Relaxed structures: CdHg4Te5

In CdHg4Te5, one Te atom in 15 (next to 4 Hg) was replaced by As or Sb. All runs used one cell of 30 atoms, in which the atoms and the lattice relaxed.

CdHg4Te5 (I-4), relaxed in r2SCAN+rVV10 (our DFT code):
{"group": "I-4", "cell": {"a": 10.305, "c": 6.547}, "sites": [["Cd", "2b", 0, 0, 0.5], ["Hg", "8g", 0.1, 0.3, 0.0002], ["Te", "2c", 0, 0.5, 0.25], ["Te", "8g", 0.0997, 0.8002, 0.7496]]}

CdHg4Te5 (I-4), relaxed in HSE12 (our DFT code):
{"group": "I-4", "cell": {"a": 10.35, "c": 6.543}, "sites": [["Cd", "2b", 0, 0, 0.5], ["Hg", "8g", 0.1, 0.6999, 0], ["Te", "2c", 0, 0.5, 0.25], ["Te", "8g", 0.1, 0.2, 0.7502]]}

CdHg4Te5 (I-4), relaxed in LDA (CP2K):
{"group": "I-4", "cell": {"a": 10.223, "c": 6.486}, "sites": [["Cd", "2b", 0, 0, 0.5], ["Hg", "8g", 0.1001, 0.2999, 0.9997], ["Te", "2d", 0, 0.5, 0.75], ["Te", "8g", 0.0997, 0.8001, 0.2505]]}

As substituting for Te (next to 4 Hg) in CdHg4Te5 (I-4), 1 in 15, relaxed in r2SCAN (our DFT code):
{"group": "I-4", "cell": {"a": 10.33, "c": 19.554}, "sites": [["As", "2d", 0, 0.5, 0.75], ["Cd", "2b", 0, 0, 0.5], ["Cd", "4e", 0, 0, 0.1661], ["Hg", "8g", 0.093, 0.6834, 0.6757], ["Hg", "8g", 0.1013, 0.7019, 0.9982], ["Hg", "8g", 0.1035, 0.6987, 0.3344], ["Te", "4f", 0, 0.5, 0.0822], ["Te", "8g", 0.0955, 0.2011, 0.5847], ["Te", "8g", 0.1001, 0.199, 0.2513], ["Te", "8g", 0.1018, 0.2025, 0.9154]]}

As substituting for Te (next to 4 Hg) in CdHg4Te5 (I-4), 1 in 15, relaxed in PBEsol (our DFT code):
{"group": "I-4", "cell": {"a": 10.251, "c": 19.334}, "sites": [["As", "2d", 0, 0.5, 0.75], ["Cd", "2b", 0, 0, 0.5], ["Cd", "4e", 0, 0, 0.1658], ["Hg", "8g", 0.0932, 0.6849, 0.6752], ["Hg", "8g", 0.101, 0.7015, 0.9987], ["Hg", "8g", 0.1026, 0.6995, 0.334], ["Te", "4f", 0, 0.5, 0.0827], ["Te", "8g", 0.0957, 0.2013, 0.5846], ["Te", "8g", 0.1005, 0.1986, 0.2511], ["Te", "8g", 0.1016, 0.203, 0.9154]]}

As substituting for Te (next to 4 Hg) in CdHg4Te5 (I-4), 1 in 15, relaxed in r2SCAN+rVV10 (our DFT code):
{"group": "I-4", "cell": {"a": 10.258, "c": 19.418}, "sites": [["As", "2d", 0, 0.5, 0.75], ["Cd", "2b", 0, 0, 0.5], ["Cd", "4e", 0, 0, 0.1661], ["Hg", "8g", 0.0934, 0.6835, 0.6757], ["Hg", "8g", 0.1012, 0.7018, 0.9979], ["Hg", "8g", 0.1039, 0.6984, 0.3345], ["Te", "4f", 0, 0.5, 0.0821], ["Te", "8g", 0.0951, 0.2011, 0.5849], ["Te", "8g", 0.0999, 0.199, 0.2516], ["Te", "8g", 0.1023, 0.2024, 0.9154]]}

As substituting for Te (next to 4 Hg) in CdHg4Te5 (I-4), 1 in 15, relaxed in HSE06 (our DFT code):
{"group": "I-4", "cell": {"a": 10.326, "c": 19.561}, "sites": [["As", "2d", 0, 0.5, 0.75], ["Cd", "2b", 0, 0, 0.5], ["Cd", "4e", 0, 0, 0.1663], ["Hg", "8g", 0.0923, 0.6829, 0.6745], ["Hg", "8g", 0.1017, 0.7016, 0.9989], ["Hg", "8g", 0.1021, 0.6993, 0.3337], ["Te", "4f", 0, 0.5, 0.0826], ["Te", "8g", 0.0967, 0.2011, 0.5847], ["Te", "8g", 0.1012, 0.2026, 0.9157], ["Te", "8g", 0.1015, 0.1991, 0.2514]]}

As substituting for Te (next to 4 Hg) in CdHg4Te5 (I-4), 1 in 15, relaxed in LDA (CP2K):
{"group": "I-4", "cell": {"a": 10.195, "c": 19.227}, "sites": [["As", "2d", 0, 0.5, 0.75], ["Cd", "2b", 0, 0, 0.5], ["Cd", "4e", 0, 0, 0.1658], ["Hg", "8g", 0.0932, 0.6846, 0.6752], ["Hg", "8g", 0.101, 0.7015, 0.9987], ["Hg", "8g", 0.1025, 0.6998, 0.334], ["Te", "4f", 0, 0.5, 0.0827], ["Te", "8g", 0.0955, 0.2015, 0.5847], ["Te", "8g", 0.1006, 0.1986, 0.2511], ["Te", "8g", 0.1017, 0.203, 0.9153]]}

Sb substituting for Te (next to 4 Hg) in CdHg4Te5 (I-4), 1 in 15, spin-polarized, relaxed in r2SCAN (our DFT code):
{"group": "I-4", "cell": {"a": 10.376, "c": 19.645}, "sites": [["Cd", "2b", 0, 0, 0.5], ["Cd", "4e", 0, 0, 0.1656], ["Hg", "8g", 0.0974, 0.6939, 0.6719], ["Hg", "8g", 0.0988, 0.7005, 0.9973], ["Hg", "8g", 0.106, 0.6965, 0.3343], ["Sb", "2d", 0, 0.5, 0.75], ["Te", "4f", 0, 0.5, 0.0821], ["Te", "8g", 0.0951, 0.1996, 0.2513], ["Te", "8g", 0.0982, 0.1996, 0.5837], ["Te", "8g", 0.1037, 0.2001, 0.9164]]}

Sb substituting for Te (next to 4 Hg) in CdHg4Te5 (I-4), 1 in 15, spin-polarized, relaxed in PBEsol (our DFT code):
{"group": "I-4", "cell": {"a": 10.296, "c": 19.425}, "sites": [["Cd", "2b", 0, 0, 0.5], ["Cd", "4e", 0, 0, 0.1654], ["Hg", "8g", 0.0978, 0.6958, 0.6714], ["Hg", "8g", 0.0989, 0.7004, 0.998], ["Hg", "8g", 0.1049, 0.6972, 0.3342], ["Sb", "2d", 0, 0.5, 0.75], ["Te", "4f", 0, 0.5, 0.0825], ["Te", "8g", 0.0954, 0.1994, 0.251], ["Te", "8g", 0.0983, 0.2, 0.5836], ["Te", "8g", 0.1031, 0.2007, 0.9163]]}

Sb substituting for Te (next to 4 Hg) in CdHg4Te5 (I-4), 1 in 15, spin-polarized, relaxed in r2SCAN+rVV10 (our DFT code):
{"group": "I-4", "cell": {"a": 10.303, "c": 19.508}, "sites": [["Cd", "2b", 0, 0, 0.5], ["Cd", "4e", 0, 0, 0.1655], ["Hg", "8g", 0.0976, 0.6942, 0.6718], ["Hg", "8g", 0.0983, 0.7002, 0.997], ["Hg", "8g", 0.1068, 0.6961, 0.3343], ["Sb", "2d", 0, 0.5, 0.75], ["Te", "4f", 0, 0.5, 0.0821], ["Te", "8g", 0.0946, 0.1993, 0.2516], ["Te", "8g", 0.0981, 0.1996, 0.5838], ["Te", "8g", 0.1044, 0.1999, 0.9164]]}

Sb substituting for Te (next to 4 Hg) in CdHg4Te5 (I-4), 1 in 15, spin-polarized, relaxed in HSE06 (our DFT code):
{"group": "I-4", "cell": {"a": 10.374, "c": 19.645}, "sites": [["Cd", "2b", 0, 0, 0.5], ["Cd", "4e", 0, 0, 0.1659], ["Hg", "8g", 0.0969, 0.6935, 0.6708], ["Hg", "8g", 0.0994, 0.7004, 0.9981], ["Hg", "8g", 0.1042, 0.6974, 0.3338], ["Sb", "2d", 0, 0.5, 0.75], ["Te", "4f", 0, 0.5, 0.0824], ["Te", "8g", 0.0969, 0.1998, 0.2512], ["Te", "8g", 0.099, 0.1997, 0.5837], ["Te", "8g", 0.1028, 0.2003, 0.9166]]}

Sb substituting for Te (next to 4 Hg) in CdHg4Te5 (I-4), 1 in 15, spin-polarized, relaxed in LDA (CP2K):
{"group": "I-4", "cell": {"a": 10.24, "c": 19.313}, "sites": [["Cd", "2b", 0, 0, 0.5], ["Cd", "4e", 0, 0, 0.1654], ["Hg", "8g", 0.0977, 0.6954, 0.6714], ["Hg", "8g", 0.0989, 0.7003, 0.9981], ["Hg", "8g", 0.1048, 0.6976, 0.3341], ["Sb", "2d", 0, 0.5, 0.75], ["Te", "4f", 0, 0.5, 0.0825], ["Te", "8g", 0.0957, 0.1993, 0.251], ["Te", "8g", 0.0981, 0.2001, 0.5837], ["Te", "8g", 0.1032, 0.2008, 0.9163]]}
